Relaxed structures from a DFT study of interstitial Mn in Ga2O3 (C2/m)

They can include metastable forms and reference structures, such as a clean host or a free molecule. Learned potentials proposed many of the starting structures, and made any amorphous part.

A periodic cell (Ga32MnO48, charge +1, atomic moments summing to 3.8 μB), relaxed in r2SCAN:
81
Lattice="7.5168 1.5199 -5.6385 -6.1282 7.5993 -0.0024 4.7396 7.5993 5.6432" pbc="T T T"
O 3.434 6.105 -5.243
Ga 5.326 3.055 -4.565
Ga 5.332 6.082 -4.557
O 7.234 3.057 -4.232
O 1.11 7.638 -4.248
Ga 2.122 9.147 -3.953
Ga 8.243 4.567 -3.923
Ga 2.108 6.126 -3.929
O 4.938 1.534 -3.427
O 4.963 4.564 -3.401
O 4.956 7.588 -3.412
O 2.611 6.12 -2.169
O 8.679 7.617 -2.16
O 2.623 9.138 -2.191
O 2.616 12.166 -2.164
O 2.63 3.081 -2.14
Ga 5.452 7.555 -1.662
Ga -0.691 9.131 -1.672
Ga 5.499 10.653 -1.669
Ga 5.439 4.546 -1.626
Ga -0.693 6.104 -1.634
O 0.316 7.624 -1.364
O 0.326 10.633 -1.354
O 0.367 4.627 -1.317
O 6.454 6.053 -1.336
O 6.367 9.083 -1.259
O 6.38 12.221 -1.317
Ga 2.313 1.529 -1.01
Ga 2.262 4.613 -1
Ga 8.352 6.074 -1.01
Ga 2.225 7.625 -1.032
Ga 2.241 10.648 -1.033
Ga 8.27 9.071 -0.936
O 4.112 4.604 -0.312
O -2.017 6.06 -0.327
O 4.138 7.589 -0.329
O -1.981 9.138 -0.317
O 10.221 9.145 -0.341
O 4.154 10.661 -0.343
O 4.103 13.71 -0.316
O 2.079 9.131 0.336
O 2.055 3.068 0.398
O 2.069 6.136 0.402
O -4.056 7.603 0.385
O 8.19 7.58 0.396
O 8.177 10.664 0.398
O 2.081 12.14 0.407
Ga 4.178 9.124 0.864
Ga 3.986 12.203 1.049
Ga 3.949 6.112 1.083
Ga -2.219 7.584 1.07
Ga -2.241 10.694 1.087
Ga 3.948 15.212 1.077
O -0.355 10.727 1.349
O -0.272 4.559 1.404
O 5.852 6.105 1.44
O -0.324 7.553 1.352
O 5.959 9.126 1.449
O 5.881 12.195 1.412
Ga 0.514 9.146 1.469
Ga 0.73 6.079 1.697
Ga 6.903 7.584 1.739
Ga 6.882 10.688 1.745
Ga 0.725 12.178 1.695
O 3.53 4.625 2.244
O 3.625 7.719 2.241
O -2.511 9.134 2.215
O 3.818 10.652 2.244
O 3.592 13.686 2.233
Mn 2.467 9.434 2.818
O 0.782 9.08 3.49
O 1.187 12.124 3.474
O 1.276 15.188 3.49
Ga -2.104 12.217 4.002
Ga 4.121 7.648 4.063
Ga 4.219 10.663 4.152
O -1.054 13.706 4.28
O 5.178 9.121 4.373
Ga 0.853 13.676 4.63
Ga 0.727 10.691 4.721
O 2.72 10.65 5.313

A periodic cell (Ga32MnO48, charge +1, atomic moments summing to 3.8 μB), relaxed in r2SCAN:
81
Lattice="7.5168 1.5199 -5.6385 -6.1282 7.5993 -0.0024 4.7396 7.5993 5.6432" pbc="T T T"
O 3.368 6.067 -5.299
Ga 5.257 3 -4.609
Ga 5.205 6.066 -4.606
O 7.156 2.99 -4.285
O 1.066 7.578 -4.252
Ga 8.077 4.535 -4.071
Ga 2.071 9.098 -3.981
Ga 2.074 6.069 -3.946
O 4.868 4.524 -3.47
O 4.866 7.602 -3.456
O 4.908 1.492 -3.438
O 2.54 3.034 -2.206
O 2.567 6.07 -2.186
O 8.564 7.519 -2.211
O 2.541 9.12 -2.208
O 2.419 12.187 -2.213
Ga 5.366 4.516 -1.717
Ga -0.735 6.062 -1.661
Ga 5.372 7.605 -1.703
Ga -0.711 9.086 -1.679
Ga 5.396 10.623 -1.668
O 0.276 4.551 -1.367
O 6.316 6.059 -1.418
O 0.282 7.57 -1.364
O 6.396 9.101 -1.4
O 0.269 10.621 -1.415
Ga 5.592 13.666 -1.439
O 6.462 12.085 -1.323
Ga 2.188 7.592 -1.052
Ga 2.181 1.519 -1.047
Ga 2.184 4.546 -1.046
Ga 8.295 9.105 -1.039
Ga 2.16 10.611 -1.028
Ga 8.095 6.062 -0.816
O 4.071 4.537 -0.38
O -2.072 6.077 -0.357
O 4.075 7.614 -0.368
O -2.05 9.098 -0.374
O 10.183 9.072 -0.371
O 4.051 10.657 -0.369
O 4.038 13.666 -0.284
O 2.033 9.085 0.341
O 8.138 10.603 0.344
O 2.024 3.038 0.376
O 2.035 6.055 0.376
O -4.115 7.619 0.355
O 8.119 7.614 0.365
O 1.972 12.126 0.376
Ga 4.004 6.124 0.954
Ga -2.256 7.6 1.047
Ga 3.905 9.12 1.045
Ga -2.126 10.579 0.955
Ga 3.88 12.147 1.073
Ga 3.896 15.182 1.068
O -0.437 4.534 1.311
O 5.9 6.119 1.283
O -0.247 10.565 1.312
O -0.348 7.592 1.371
O 5.802 9.144 1.371
O 5.796 12.166 1.387
Ga 0.573 6.043 1.572
Ga 6.809 7.646 1.7
Ga 0.725 9.065 1.661
Ga 6.812 10.654 1.66
Ga 0.612 12.135 1.692
O 3.995 4.562 2.15
O 3.58 7.568 2.192
O -2.584 9.148 2.195
O 3.518 10.626 2.203
O 3.498 13.666 2.227
Mn 2.27 4.508 2.834
O 1.194 9.063 3.428
O 1.117 12.146 3.445
O 1.173 15.213 3.445
Ga 4.012 7.605 3.976
Ga 4.013 10.637 3.969
O 5.011 9.123 4.271
O -1.063 13.729 4.317
Ga 0.839 10.594 4.577
Ga 0.829 13.693 4.591
O 2.673 10.609 5.272

A periodic cell (Ga32MnO48, charge +3, atomic moments summing to 3.9 μB), relaxed in r2SCAN:
81
Lattice="7.5168 1.5199 -5.6385 -6.1282 7.5993 -0.0024 4.7396 7.5993 5.6432" pbc="T T T"
O 3.463 6.01 -5.281
Ga 5.319 2.926 -4.626
Ga 5.326 6.135 -4.612
O 7.281 3.085 -4.276
O 1.186 7.676 -4.265
Ga 2.243 9.191 -3.951
Ga 2.105 6.136 -3.934
O 4.987 1.49 -3.439
O 5.223 4.533 -3.43
O 4.981 7.578 -3.435
Ga 7.271 4.536 -3.069
O 2.814 3.073 -2.256
O 2.718 6.085 -2.214
O 8.706 7.541 -2.171
O 2.608 9.157 -2.154
O 2.632 12.146 -2.048
Ga 5.511 7.559 -1.673
Ga -0.613 9.114 -1.677
Ga 5.33 10.537 -1.717
Ga 5.202 4.516 -1.554
Ga -0.582 6.042 -1.634
O 6.455 5.943 -1.494
O 0.342 10.727 -1.501
O 6.259 12.123 -1.514
O 0.394 4.529 -1.371
O 0.369 7.601 -1.363
O 6.492 9.118 -1.414
Ga 2.379 1.473 -1.15
Ga 2.256 4.586 -1.091
Ga 2.273 7.601 -1.039
Ga 8.392 9.064 -1.046
Ga 8.391 6.067 -0.904
Ga 2.274 10.614 -0.898
Ga 7.921 12.124 -0.829
O -1.982 6.006 -0.371
O 4.173 7.582 -0.352
O -1.948 9.095 -0.366
O 10.273 9.119 -0.382
O -1.757 2.991 -0.313
O 4.152 10.6 -0.306
O 4.14 13.69 -0.286
Mn 0.176 2.984 -0.158
O 4.035 4.544 -0.231
O 2 2.991 0.183
O 2.077 6.111 0.344
O -4.008 7.541 0.329
O 8.193 10.644 0.35
O 8.215 7.58 0.366
O 2.069 9.118 0.402
O 2.071 12.133 0.47
Ga -2.141 7.569 1.014
Ga 4.029 9.058 1.032
Ga 3.919 6.097 1.101
Ga -2.319 10.608 1.104
Ga 4.034 12.168 1.05
Ga 4.009 15.172 1.092
O -0.348 10.593 1.349
O 5.954 12.176 1.283
O -0.237 4.458 1.351
O 5.851 6.047 1.37
O -0.254 7.512 1.427
O 5.92 9.079 1.371
Ga 0.657 9.072 1.616
Ga 0.801 5.986 1.678
Ga 6.884 7.552 1.668
Ga 6.825 10.62 1.725
Ga 0.641 12.103 1.655
O 3.48 4.566 2.198
O -2.625 9.05 2.158
O 3.764 10.615 2.151
O 3.682 13.648 2.238
O 3.608 7.611 2.251
O 1.276 9.259 3.434
O 1.296 15.101 3.408
Ga 2.676 10.598 3.513
O 1.276 11.941 3.461
Ga -2.188 12.189 3.945
Ga 4.191 7.603 4.006
O -1.013 13.594 4.217
O 5.204 9.084 4.272
Ga 0.87 13.671 4.616

A periodic cell (Ga64MnO96, charge +3, atomic moments summing to 3.9 μB), relaxed in r2SCAN:
161
Lattice="0 -12.1589 0 10.8679 0 5.6456 -2.7772 -6.0795 11.2817" pbc="T T T"
O -0.318 -10.645 1.356
O -0.304 -7.602 1.352
O -0.302 -4.565 1.366
O -0.302 -1.528 1.352
Ga 0.707 -6.085 1.633
Ga 0.707 -3.047 1.632
Ga 0.668 -12.162 1.682
Ga 0.666 -9.127 1.682
O 3.48 -10.64 2.211
O 3.532 -7.558 2.229
O 3.577 -4.56 2.185
O 3.54 -1.561 2.228
O 1.182 -12.154 3.438
O 1.181 -9.136 3.438
O 1.147 -6.091 3.413
O 1.147 -3.039 3.412
Ga 4.078 -4.561 3.94
Ga 4.018 -10.643 3.975
Ga 4.05 -7.594 3.986
Ga 4.052 -1.531 3.987
O 5.017 -12.159 4.266
O 5.016 -9.124 4.263
O 5.054 -6.084 4.274
O 5.055 -3.04 4.276
Ga 0.826 -13.67 4.575
Ga 6.898 -12.184 4.648
Ga 0.815 -10.646 4.611
Ga 6.894 -9.096 4.649
Ga 0.825 -7.62 4.575
Ga 6.962 -6.082 4.563
Ga 0.837 -4.564 4.56
Ga 6.963 -3.039 4.563
O 2.729 -4.564 5.222
O 2.715 -13.669 5.283
O 8.827 -12.16 5.28
O 2.695 -10.644 5.302
O 8.826 -9.125 5.282
O 2.714 -7.619 5.282
O 8.837 -6.094 5.263
O 8.838 -3.029 5.261
O 0.671 -6.117 5.944
O 0.671 -3.013 5.944
O 0.642 -12.176 6.009
O 6.76 -10.643 6.014
O 0.642 -9.116 6.008
O 6.771 -7.593 5.987
O 6.792 -4.563 5.973
O 6.772 -1.532 5.987
Ga 2.574 -6.114 6.576
Ga 8.671 -4.565 6.644
Ga 2.575 -3.015 6.577
Ga 2.523 -12.16 6.708
Ga 8.639 -10.643 6.698
Ga 2.522 -9.13 6.707
Ga 8.661 -7.603 6.675
Ga 8.663 -1.525 6.672
O 4.434 -12.171 7.022
O -1.713 -10.641 7.006
O 4.433 -9.122 7.02
O -1.698 -13.728 7.057
O -1.696 -7.557 7.057
O 4.44 -6.07 7.059
O -1.499 -4.565 7.108
O 4.441 -3.063 7.061
Ga -0.546 -15.154 7.336
Ga 5.43 -13.685 7.283
Ga -0.714 -12.164 7.293
Ga 5.419 -10.647 7.311
Ga -0.711 -9.119 7.294
Ga 5.429 -7.607 7.282
Ga -0.544 -6.132 7.338
Ga 5.475 -4.567 7.28
O 2.059 -4.565 7.632
O 8.284 -12.174 7.838
O 8.281 -9.114 7.84
O 8.291 -6.078 7.82
O 8.291 -3.052 7.818
O 2.209 -13.734 7.861
O 2.183 -10.646 7.864
O 2.207 -7.558 7.859
O -0.103 -15.218 9.116
O 5.88 -13.691 9.072
O -0.199 -12.166 9.056
O 5.904 -10.646 9.081
O -0.196 -9.116 9.057
O 5.88 -7.602 9.07
O -0.095 -6.064 9.116
O 5.924 -4.568 9.081
Ga 2.301 -4.578 9.355
Ga 8.87 -6.113 9.542
Ga 8.873 -3.019 9.539
Ga 2.641 -13.723 9.645
Ga 8.762 -12.154 9.607
Ga 2.669 -10.651 9.627
Ga 8.763 -9.139 9.608
Ga 2.642 -7.578 9.643
O 9.784 -13.65 9.912
O 3.645 -12.2 9.923
O 9.767 -10.646 9.911
O 3.645 -9.099 9.919
O 9.783 -7.641 9.912
O 3.54 -15.379 10.03
O 3.542 -5.922 10.023
O 9.763 -4.566 9.971
Ga 5.622 -15.19 10.182
Ga -0.546 -13.664 10.234
Ga 5.543 -12.157 10.236
Ga -0.555 -10.641 10.213
Ga 5.542 -9.134 10.233
Ga -0.545 -7.618 10.236
Ga 5.61 -6.103 10.181
Ga -0.606 -16.721 10.288
O 1.304 -16.726 10.935
O 7.523 -15.194 10.894
O 7.424 -12.184 10.922
O 1.33 -10.642 10.92
O 7.423 -9.104 10.921
O 7.521 -6.099 10.896
O 1.317 -13.69 10.956
O 1.32 -7.594 10.957
Mn 3.393 -16.714 11.589
O -0.775 -15.197 11.638
O 5.389 -13.776 11.638
O -0.737 -12.158 11.612
O 5.379 -10.642 11.633
O -0.735 -9.124 11.614
O 5.386 -7.509 11.634
O -0.774 -6.087 11.637
O 5.445 -4.563 11.609
Ga 7.71 -4.566 12.023
Ga 7.281 -13.659 12.302
Ga 1.153 -12.147 12.314
Ga 7.253 -10.64 12.328
Ga 1.154 -9.133 12.315
Ga 7.283 -7.621 12.296
Ga 1.044 -15.155 12.412
Ga 1.048 -6.123 12.408
O 2.991 -15.266 12.678
O 3.064 -12.18 12.657
O 3.065 -9.093 12.654
O 2.999 -6 12.68
Ga 4.016 -13.731 12.941
Ga 4.04 -10.637 12.937
Ga 4.017 -7.541 12.939
Ga 5.565 -16.718 13.463
O 6.893 -15.341 13.5
O 6.903 -12.185 13.476
O 6.902 -9.093 13.474
O 6.891 -5.941 13.5
O 4.53 -13.721 14.701
O 4.544 -10.639 14.698
O 4.524 -7.56 14.7
O 4.451 -16.719 14.807
Ga 7.4 -12.157 15.247
Ga 7.399 -9.125 15.244
Ga 7.433 -15.182 15.331
Ga 7.435 -6.099 15.33
O 8.405 -16.72 15.536
O 8.417 -13.675 15.508
O 8.397 -10.64 15.524
O 8.419 -7.607 15.506

A periodic cell (Ga64MnO96, charge +1, atomic moments summing to 3.8 μB), relaxed in r2SCAN:
161
Lattice="0 -12.1589 0 10.8679 0 5.6456 -2.7772 -6.0795 11.2817" pbc="T T T"
O -0.317 -10.642 1.402
O -0.297 -4.562 1.376
Ga 0.621 -12.229 1.531
Ga 0.622 -9.055 1.532
Ga 0.708 -6.066 1.688
Ga 0.711 -3.059 1.689
O 3.626 -7.601 2.199
O 3.568 -4.564 2.209
O 3.618 -1.524 2.201
O 3.643 -10.642 2.322
O 1.272 -12.445 3.242
O 1.285 -8.839 3.239
Mn 1.84 -10.644 3.48
O 1.184 -6.052 3.453
O 1.181 -3.079 3.454
Ga 4.03 -7.582 3.982
Ga 4.031 -4.563 3.985
Ga 4.033 -1.544 3.98
Ga 4.39 -10.643 4.092
O 5.142 -12.261 4.279
O 5.141 -9.024 4.269
O 5.037 -6.074 4.268
O 5.039 -3.052 4.265
Ga 0.804 -13.72 4.592
Ga 7.029 -12.199 4.585
Ga 7.026 -9.083 4.589
Ga 0.805 -7.569 4.591
Ga 6.944 -6.066 4.586
Ga 0.82 -4.566 4.621
Ga 6.947 -3.057 4.588
Ga 0.241 -10.642 5.089
O 2.702 -13.66 5.29
O 8.869 -12.162 5.278
O 2.93 -10.643 5.293
O 8.867 -9.121 5.279
O 2.701 -7.626 5.291
O 8.831 -6.061 5.285
O 2.713 -4.563 5.31
O 8.834 -3.065 5.285
O 6.78 -10.643 5.973
O 6.788 -7.575 5.982
O 0.654 -6.086 6
O 6.775 -4.563 5.991
O 0.652 -3.041 6
O 6.79 -1.551 5.982
O 0.601 -12.242 6.076
O 0.601 -9.044 6.077
Ga 2.593 -12.165 6.67
Ga 8.644 -10.643 6.675
Ga 2.591 -9.121 6.672
Ga 8.639 -7.56 6.669
Ga 2.547 -6.084 6.704
Ga 8.659 -4.563 6.693
Ga 2.546 -3.045 6.704
Ga 8.641 -1.567 6.67
O -1.586 -10.641 6.931
O -1.705 -13.711 7.034
O 4.489 -12.163 7.04
O 4.489 -9.12 7.033
O -1.703 -7.568 7.032
O 10.527 -7.536 6.962
O 4.453 -6.087 7.026
O -1.682 -4.562 7.029
O 4.454 -3.036 7.022
O 10.527 -1.591 6.96
Ga -0.676 -15.211 7.309
Ga 5.475 -13.688 7.313
Ga 5.486 -10.641 7.33
Ga 5.472 -7.594 7.313
Ga -0.672 -6.07 7.311
Ga 5.447 -4.562 7.303
Ga -0.73 -12.217 7.415
Ga -0.733 -9.064 7.416
O 2.192 -13.674 7.84
O 8.254 -12.191 7.788
O 2.171 -10.644 7.805
O 8.251 -9.096 7.787
O 2.194 -7.613 7.843
O 8.282 -6.069 7.858
O 2.172 -4.565 7.862
O 8.282 -3.058 7.858
O -0.184 -15.199 9.078
O 5.943 -13.673 9.091
O -0.189 -12.158 9.138
O 5.956 -10.643 9.104
O -0.189 -9.126 9.138
O 5.939 -7.613 9.091
O -0.182 -6.085 9.079
O 5.92 -4.564 9.077
Ga 2.656 -13.687 9.615
Ga 8.624 -12.233 9.568
Ga 2.624 -10.647 9.594
Ga 8.624 -9.059 9.566
Ga 2.657 -7.607 9.618
Ga 8.782 -6.08 9.624
Ga 2.661 -4.568 9.634
Ga 8.781 -3.055 9.625
O 9.5 -10.645 9.841
O 3.657 -15.204 9.901
O 9.755 -13.664 9.889
O 3.639 -12.155 9.894
O 3.638 -9.138 9.892
O 9.758 -7.629 9.885
O 3.654 -6.088 9.913
O 9.779 -4.567 9.928
Ga -0.545 -16.721 10.225
Ga 5.566 -15.203 10.232
Ga 5.565 -6.084 10.232
Ga -0.552 -13.693 10.262
Ga 5.528 -12.163 10.26
Ga -0.573 -10.642 10.301
Ga 5.528 -9.125 10.259
Ga -0.55 -7.592 10.261
O 7.45 -15.204 10.934
O 1.332 -13.69 10.933
O 1.323 -10.643 10.937
O 1.331 -7.597 10.936
O 7.45 -6.085 10.933
O 1.333 -16.722 10.969
O 7.41 -12.187 10.964
O 7.41 -9.098 10.96
O -0.721 -15.219 11.629
O 5.374 -13.69 11.639
O 5.391 -10.641 11.647
O 5.375 -7.596 11.64
O -0.723 -6.065 11.629
O 5.399 -4.565 11.623
O -0.732 -12.174 11.667
O -0.732 -9.112 11.666
Ga 1.182 -15.193 12.335
Ga 7.253 -13.689 12.339
Ga 1.167 -12.158 12.333
Ga 7.294 -10.641 12.323
Ga 1.166 -9.126 12.336
Ga 7.256 -7.594 12.337
Ga 1.176 -6.092 12.337
Ga 7.283 -4.563 12.316
O 3.079 -15.212 12.66
O 3.067 -12.157 12.651
O 3.067 -9.121 12.651
O 3.072 -6.072 12.671
Ga 4.09 -16.724 12.94
Ga 4.056 -10.639 12.947
Ga 4.05 -13.677 12.954
Ga 4.053 -7.6 12.955
O 6.897 -15.214 13.484
O 6.969 -12.148 13.495
O 6.974 -9.133 13.495
O 6.898 -6.07 13.484
O 4.515 -16.719 14.724
O 4.59 -13.649 14.705
O 4.539 -10.641 14.712
O 4.594 -7.633 14.707
Ga 7.413 -15.204 15.239
Ga 7.414 -6.081 15.238
Ga 7.398 -12.165 15.28
Ga 7.4 -9.123 15.28
O 8.409 -13.687 15.547
O 8.409 -10.644 15.544
O 8.411 -7.599 15.547
O 8.407 -16.722 15.562

A periodic cell (Ga64MnO96, charge +2, atomic moments summing to 4.7 μB), relaxed in r2SCAN:
161
Lattice="0 -12.1589 0 10.8679 0 5.6456 -2.7772 -6.0795 11.2817" pbc="T T T"
O -0.31 -10.632 1.355
O -0.299 -7.594 1.352
O -0.301 -4.554 1.375
O -0.298 -1.511 1.353
Ga 0.71 -6.074 1.64
Ga 0.708 -3.032 1.639
Ga 0.686 -12.147 1.671
Ga 0.683 -9.116 1.672
O 3.503 -10.629 2.198
O 3.442 -7.513 2.236
O 3.542 -4.552 2.192
O 3.453 -1.585 2.235
O 1.181 -12.145 3.434
O 1.179 -9.123 3.435
O 1.128 -6.074 3.425
O 1.127 -3.037 3.424
Ga 4.065 -4.554 3.946
Ga 4.035 -10.632 3.96
Ga 4.034 -7.577 3.97
Ga 4.038 -1.528 3.972
O 5.008 -12.161 4.283
O 5.008 -9.102 4.28
O 5.055 -6.074 4.261
O 5.054 -3.034 4.264
Ga 0.83 -13.663 4.578
Ga 6.895 -12.186 4.63
Ga 0.821 -10.635 4.6
Ga 6.895 -9.077 4.63
Ga 0.827 -7.606 4.58
Ga 6.962 -6.072 4.573
Ga 0.828 -4.556 4.579
Ga 6.961 -3.035 4.575
O 2.723 -4.555 5.243
O 2.712 -13.669 5.286
O 8.83 -12.142 5.269
O 2.702 -10.632 5.292
O 8.83 -9.123 5.27
O 2.71 -7.6 5.285
O 8.841 -6.079 5.273
O 8.841 -3.023 5.272
O 0.642 -12.16 5.997
O 6.763 -10.632 5.997
O 0.641 -9.107 5.998
O 6.775 -7.587 5.99
O 0.663 -6.096 5.963
O 6.792 -4.554 5.977
O 0.665 -3.014 5.961
O 6.775 -1.518 5.991
Ga 2.561 -6.097 6.616
Ga 8.678 -4.552 6.647
Ga 2.562 -3.016 6.618
Ga 2.527 -12.151 6.697
Ga 8.645 -10.632 6.686
Ga 2.527 -9.119 6.698
Ga 8.666 -7.594 6.669
Ga 8.667 -1.51 6.668
O -1.701 -13.709 7.042
O 4.436 -12.156 7.027
O -1.708 -10.629 6.994
O 4.437 -9.11 7.025
O -1.703 -7.554 7.043
O 4.448 -6.061 7.041
O 4.449 -3.048 7.044
O -1.529 -4.552 7.092
Ga -0.571 -15.147 7.333
Ga 5.433 -13.67 7.291
Ga -0.711 -12.151 7.284
Ga 5.427 -10.632 7.304
Ga -0.709 -9.108 7.286
Ga 5.433 -7.595 7.29
Ga -0.574 -6.116 7.337
Ga 5.476 -4.555 7.288
O 2.094 -4.557 7.715
O 8.29 -12.159 7.831
O 8.29 -9.106 7.832
O 8.294 -6.07 7.814
O 8.296 -3.037 7.814
O 2.19 -13.703 7.85
O 2.183 -10.635 7.856
O 2.19 -7.568 7.851
O -0.21 -12.148 9.046
O -0.208 -9.114 9.048
O -0.148 -15.185 9.107
O 5.913 -13.67 9.069
O 5.917 -10.635 9.074
O 5.915 -7.6 9.068
O -0.148 -6.077 9.11
O 5.932 -4.558 9.083
Ga 2.531 -4.562 9.433
Ga 8.859 -6.106 9.537
Ga 8.864 -3.005 9.536
Ga 2.64 -13.695 9.633
Ga 8.768 -12.141 9.601
Ga 2.662 -10.638 9.625
Ga 8.769 -9.129 9.601
Ga 2.638 -7.583 9.635
O -2.432 -16.711 9.907
O 9.787 -13.64 9.909
O 3.649 -12.175 9.918
O 9.772 -10.635 9.902
O 3.65 -9.1 9.916
O 9.785 -7.628 9.908
O 3.614 -15.268 9.959
O 3.615 -6.011 9.954
O 9.748 -4.557 9.974
Ga 5.581 -15.172 10.183
Ga -0.551 -13.644 10.228
Ga 5.548 -12.146 10.229
Ga -0.568 -10.631 10.206
Ga 5.548 -9.123 10.227
Ga -0.552 -7.618 10.231
Ga 5.576 -6.101 10.183
Ga -0.534 -16.709 10.266
O 1.363 -16.713 10.916
O 7.517 -15.165 10.884
O 1.3 -13.644 10.934
O 7.434 -12.165 10.916
O 1.314 -10.632 10.914
O 7.433 -9.103 10.916
O 1.3 -7.619 10.937
O 7.516 -6.103 10.887
O -0.758 -15.187 11.633
O 5.399 -13.736 11.646
O -0.753 -12.137 11.603
O 5.388 -10.633 11.631
O -0.752 -9.125 11.605
O 5.397 -7.528 11.644
O -0.756 -6.075 11.632
O 5.486 -4.552 11.617
Mn 3.405 -16.701 11.878
Ga 7.688 -4.553 11.978
Ga 7.28 -13.647 12.292
Ga 1.14 -12.131 12.314
Ga 7.262 -10.631 12.318
Ga 1.14 -9.131 12.317
Ga 7.279 -7.617 12.29
Ga 1.051 -15.109 12.409
Ga 1.058 -6.146 12.405
O 2.913 -15.054 12.74
O 3.048 -12.129 12.661
O 3.049 -9.128 12.659
O 2.92 -6.194 12.739
Ga 4.056 -10.628 12.944
Ga 4.026 -13.655 12.953
Ga 4.025 -7.6 12.952
Ga 5.607 -16.71 13.481
O 6.906 -15.322 13.512
O 6.907 -12.171 13.469
O 6.904 -9.091 13.468
O 6.903 -5.943 13.513
O 4.564 -13.686 14.713
O 4.563 -10.632 14.707
O 4.557 -7.579 14.714
O 4.424 -16.711 14.777
Ga 7.386 -12.145 15.242
Ga 7.384 -9.118 15.24
Ga 7.459 -15.179 15.338
Ga 7.46 -6.083 15.337
O 8.411 -13.655 15.513
O 8.383 -10.631 15.518
O 8.41 -7.609 15.513

A periodic cell (Ga64MnO96, charge +4, atomic moments summing to 2.9 μB), relaxed in r2SCAN:
161
Lattice="0 -12.1589 0 10.8679 0 5.6456 -2.7772 -6.0795 11.2817" pbc="T T T"
O -0.251 -10.486 1.268
O -0.255 -7.742 1.267
O -0.27 -4.618 1.371
O -0.273 -1.451 1.372
Ga 0.773 -12.087 1.659
Ga 0.772 -6.145 1.655
Ga 0.672 -3.033 1.655
O 3.461 -10.651 2.149
O 3.462 -7.582 2.148
O 3.546 -4.57 2.224
O 3.544 -1.506 2.226
Ga -0.317 -9.113 2.598
O 1.124 -6.144 3.447
O 1.158 -3.034 3.418
O 1.126 -12.085 3.45
O 1.187 -9.113 3.578
Ga 3.873 -10.701 3.921
Ga 3.874 -7.532 3.92
Ga 4.066 -4.559 3.986
Ga 4.066 -1.517 3.987
O 5.049 -12.105 4.237
O 4.79 -9.117 4.152
O 5.051 -6.128 4.236
O 5.067 -3.038 4.277
Ga 0.832 -13.674 4.574
Ga 6.93 -12.191 4.612
Ga 6.931 -6.036 4.615
Ga 0.833 -4.554 4.572
Ga 6.966 -3.036 4.611
Ga 0.831 -10.641 4.739
Ga 0.831 -7.583 4.739
Ga 6.451 -9.113 4.808
O 2.713 -13.652 5.276
O 8.82 -12.077 5.263
O 2.7 -10.65 5.345
O 9.066 -9.116 5.326
O 2.7 -7.574 5.344
O 8.821 -6.151 5.263
O 2.713 -4.574 5.275
O 8.843 -3.033 5.323
O 0.633 -12.144 5.999
O 6.736 -10.574 6.024
O 6.737 -7.65 6.023
O 0.634 -6.08 5.999
O 6.807 -4.579 6.011
O 0.664 -3.033 5.96
O 6.805 -1.486 6.01
O 0.631 -9.111 6.083
Ga 2.546 -12.166 6.713
Ga 8.596 -10.704 6.656
Ga 2.539 -9.11 6.745
Ga 8.598 -7.521 6.655
Ga 2.547 -6.053 6.712
Ga 8.696 -4.539 6.713
Ga 2.54 -3.03 6.678
Ga 8.693 -1.528 6.711
O -1.673 -13.671 7.013
O 4.465 -12.163 7.022
O 4.477 -9.109 6.973
O 4.466 -6.054 7.02
O -1.671 -4.557 7.015
O 4.462 -3.029 7.016
Ga -0.675 -15.193 7.266
Ga 5.463 -13.679 7.326
Ga -0.711 -12.139 7.286
Ga -0.738 -9.115 7.348
Ga -0.708 -6.09 7.285
Ga 5.463 -4.538 7.325
Ga 5.383 -10.645 7.404
Ga 5.384 -7.573 7.403
O 2.191 -13.674 7.846
O 8.318 -12.137 7.845
O 8.319 -6.09 7.845
O 2.191 -4.545 7.845
O 2.205 -10.64 7.866
O 8.513 -9.114 7.854
O 2.207 -7.579 7.867
O 8.334 -3.034 7.858
O -0.091 -15.191 8.997
O -0.219 -12.118 9.047
O -0.216 -6.109 9.047
O 5.948 -13.653 9.094
O 5.982 -10.586 9.129
O -0.244 -9.113 9.101
O 5.976 -7.631 9.129
O 5.947 -4.567 9.093
Ga 2.688 -13.677 9.611
Ga 8.787 -12.142 9.628
Ga 2.622 -10.641 9.647
Ga 2.622 -7.579 9.649
Ga 8.787 -6.092 9.628
Ga 2.686 -4.54 9.61
Ga 8.815 -3.038 9.628
O 9.751 -10.516 9.751
Ga 8.48 -9.12 9.757
O 9.751 -7.718 9.751
O 3.681 -15.189 9.928
O 9.783 -13.651 9.908
O 3.66 -12.142 9.926
O 3.622 -9.111 9.907
O 3.657 -6.076 9.928
O 9.782 -4.582 9.91
O -2.436 -16.589 9.967
O -2.437 -13.798 9.969
Ga -0.448 -16.723 10.119
Ga -0.452 -13.661 10.123
Ga 5.585 -15.19 10.227
Ga 5.561 -12.147 10.262
Ga -0.59 -10.627 10.255
Ga 5.464 -9.109 10.334
Ga -0.59 -7.599 10.257
Ga 5.559 -6.072 10.262
O 1.338 -16.7 10.924
O 7.465 -15.194 10.91
O 1.338 -13.685 10.922
O 7.458 -12.127 10.941
O 1.299 -10.636 10.949
O 7.458 -6.101 10.941
O 1.299 -7.593 10.95
O 7.312 -9.112 11.074
Mn -2.64 -15.196 11.152
O -0.841 -15.195 11.465
O -0.743 -12.169 11.593
O -0.762 -9.115 11.642
O -0.743 -6.063 11.594
O 5.393 -13.676 11.653
O 5.358 -10.666 11.684
O 5.357 -7.562 11.686
O 5.392 -4.552 11.651
Ga 1.071 -15.196 12.333
Ga 7.321 -13.656 12.269
Ga 1.128 -12.143 12.309
Ga 1.123 -6.09 12.311
Ga 7.325 -4.569 12.266
Ga 7.219 -10.653 12.438
Ga 1.114 -9.117 12.358
Ga 7.222 -7.57 12.436
O 9.151 -10.628 12.599
O 9.152 -7.599 12.603
O 2.992 -15.198 12.686
O 3.026 -12.167 12.716
O 3.032 -9.117 12.674
O 3.022 -6.069 12.717
Ga 3.996 -16.712 12.878
Ga 3.997 -13.685 12.881
Ga 4.015 -10.636 12.974
Ga 4.013 -7.597 12.975
O 7.002 -15.193 13.393
O 6.925 -12.222 13.534
O 6.925 -6.003 13.534
O 6.877 -9.112 13.556
O 4.564 -16.542 14.733
O 4.565 -13.853 14.737
O 4.537 -10.652 14.735
O 4.536 -7.578 14.735
Ga 5.954 -15.202 14.785
Ga 7.45 -12.234 15.29
Ga 7.403 -9.114 15.306
Ga 7.451 -5.995 15.29
O 8.373 -10.666 15.548
O 8.373 -7.562 15.549
